Relaxed structures: CoNi4Si10

A uniaxial stress strained CoNi4Si10 along [001]. Positive strain is tensile. Indices refer to the conventional cell of the ordered crystal (Immm). On the cubic axes of the simpler crystal in which Co and Ni aren't told apart, [001] is of the type <110>. The atoms and the rest of the lattice relaxed, so that the only stress is the imposed one.

CoNi4Si10 (Immm), relaxed in PW91 (SIESTA):
{"group": "Immm", "cell": {"a": 3.855, "b": 5.429, "c": 19.279}, "sites": [["Co", "2c", 0, 0, 0.5], ["Ni", "4i", 0, 0, 0.1004], ["Ni", "4i", 0, 0, 0.2998], ["Si", "4g", 0, 0.2527, 0], ["Si", "8l", 0, 0.248, 0.4015], ["Si", "8l", 0, 0.2504, 0.1995]]}

CoNi4Si10 (Immm), +1% uniaxial strain along [001], relaxed in PBE (VASP):
{"group": "Immm", "cell": {"a": 3.841, "b": 5.353, "c": 19.378}, "sites": [["Co", "2c", 0, 0, 0.5], ["Ni", "4i", 0, 0, 0.1006], ["Ni", "4i", 0, 0, 0.2998], ["Si", "4g", 0, 0.2514, 0], ["Si", "8l", 0, 0.2472, 0.4016], ["Si", "8l", 0, 0.2496, 0.1995]]}

CoNi4Si10 (Immm), +1% uniaxial strain along [001], relaxed in PW91 (SIESTA):
{"group": "Immm", "cell": {"a": 3.858, "b": 5.391, "c": 19.471}, "sites": [["Co", "2c", 0, 0, 0.5], ["Ni", "4i", 0, 0, 0.1005], ["Ni", "4i", 0, 0, 0.2998], ["Si", "4g", 0, 0.2514, 0], ["Si", "8l", 0, 0.2472, 0.4016], ["Si", "8l", 0, 0.2495, 0.1995]]}

CoNi4Si10 (Immm), +2% uniaxial strain along [001], relaxed in PBE (VASP):
{"group": "Immm", "cell": {"a": 3.842, "b": 5.319, "c": 19.57}, "sites": [["Co", "2c", 0, 0, 0.5], ["Ni", "4i", 0, 0, 0.1007], ["Ni", "4i", 0, 0, 0.2999], ["Si", "4g", 0, 0.2502, 0], ["Si", "8l", 0, 0.2463, 0.4017], ["Si", "8l", 0, 0.2485, 0.1995]]}

CoNi4Si10 (Immm), +2% uniaxial strain along [001], relaxed in PW91 (SIESTA):
{"group": "Immm", "cell": {"a": 3.859, "b": 5.357, "c": 19.663}, "sites": [["Co", "2c", 0, 0, 0.5], ["Ni", "4i", 0, 0, 0.1006], ["Ni", "4i", 0, 0, 0.2999], ["Si", "4g", 0, 0.2502, 0], ["Si", "8l", 0, 0.2463, 0.4017], ["Si", "8l", 0, 0.2483, 0.1995]]}

CoNi4Si10 (Immm), +3% uniaxial strain along [001], relaxed in PBE (VASP):
{"group": "Immm", "cell": {"a": 3.841, "b": 5.291, "c": 19.762}, "sites": [["Co", "2c", 0, 0, 0.5], ["Ni", "4i", 0, 0, 0.1008], ["Ni", "4i", 0, 0, 0.3], ["Si", "4g", 0, 0.2491, 0], ["Si", "8l", 0, 0.2454, 0.4018], ["Si", "8l", 0, 0.2475, 0.1996]]}

CoNi4Si10 (Immm), +3% uniaxial strain along [001], relaxed in PW91 (SIESTA):
{"group": "Immm", "cell": {"a": 3.857, "b": 5.329, "c": 19.856}, "sites": [["Co", "2c", 0, 0, 0.5], ["Ni", "4i", 0, 0, 0.1007], ["Ni", "4i", 0, 0, 0.3], ["Si", "4g", 0, 0.249, 0], ["Si", "8l", 0, 0.2454, 0.4017], ["Si", "8l", 0, 0.2474, 0.1996]]}

CoNi4Si10 (Immm), +3% uniaxial strain along [001], other dimensions held, relaxed in PBE (VASP):
{"group": "Immm", "cell": {"a": 3.837, "b": 5.394, "c": 19.762}, "sites": [["Co", "2c", 0, 0, 0.5], ["Ni", "4i", 0, 0, 0.1006], ["Ni", "4i", 0, 0, 0.2999], ["Si", "4g", 0, 0.2494, 0], ["Si", "8l", 0, 0.2449, 0.4018], ["Si", "8l", 0, 0.2472, 0.1995]]}

CoNi4Si10 (Immm), +3% uniaxial strain along [001], other dimensions held, relaxed in PW91 (SIESTA):
{"group": "Immm", "cell": {"a": 3.855, "b": 5.429, "c": 19.856}, "sites": [["Co", "2c", 0, 0, 0.5], ["Ni", "4i", 0, 0, 0.1005], ["Ni", "4i", 0, 0, 0.2999], ["Si", "4g", 0, 0.2495, 0], ["Si", "8l", 0, 0.2451, 0.4017], ["Si", "8l", 0, 0.2472, 0.1995]]}
